Tetragonal CeTi2Ga2Sb from first principles

This crystal was derived from CeTi2Ge2Sb (P4mm; itself made from CeTiGe by substitution) by replacing Ge by Ga.

GPAW relaxed the cell in PBE, with GPAW's PBE PAW data sets, plane waves to 550 eV, Gaussian smearing of 0.1 eV. A copy was also relaxed with the machine-learned potential MACE-MPA-0.

Computing times, on virtual CPUs of a shared server
Method | k-points | One run
PBE (GPAW) | 10×10×5 | 3.1 min on 8 CPUs
MACE-MPA-0 | n/a | under 1 s on 1 CPU
One run is the wall time to compute the 6-atom cell from scratch, at fixed geometry with those k-points, plus any analysis of its bands, orbitals and charges, which differs between methods.

A machine-learned potential finds that this structure, once disturbed, distorts and gains at least 106 meV per atom. The density of states is a broadened average over interpolated bands, and can be 20% or more from the value at the Fermi level itself. Bulk CeTi2Ga2Sb was computed with parallel spins. At its relaxed geometry under PBE, one antiparallel start ends within 15 meV per magnetic atom, so the true order is left open.

Tetragonal, P4mm (No. 99), with a = 4.090 Å, c = 7.757 Å
Ti 2c (0, 1/2, 0.007)
Ga 1b (1/2, 1/2, 0.250), 1a (0, 0, 0.786)
Sb 1a (0, 0, 0.307)
Ce 1b (1/2, 1/2, 0.642)

At 0 K, MACE-MPA-0 finds it unstable against strain.

Method | Formation energy (eV/atom) | Spin moment per atom (μB) | Volume per atom (Å³) | Density of states at E_F (states/eV per atom)
PBE | −0.284 | 0.14 | 21.62 | 1.97
MACE-MPA-0 | −0.308 | n/a | 21.38 | n/a

It has no band gap in PBE, and the states at the Fermi level are mainly Ce f and Ti d. In VASP, PBE gives a density of states at E_F of 1.73 states/eV per atom. Local-orbital PBE in the program CP2K has no result, as it didn't converge within the allowed steps.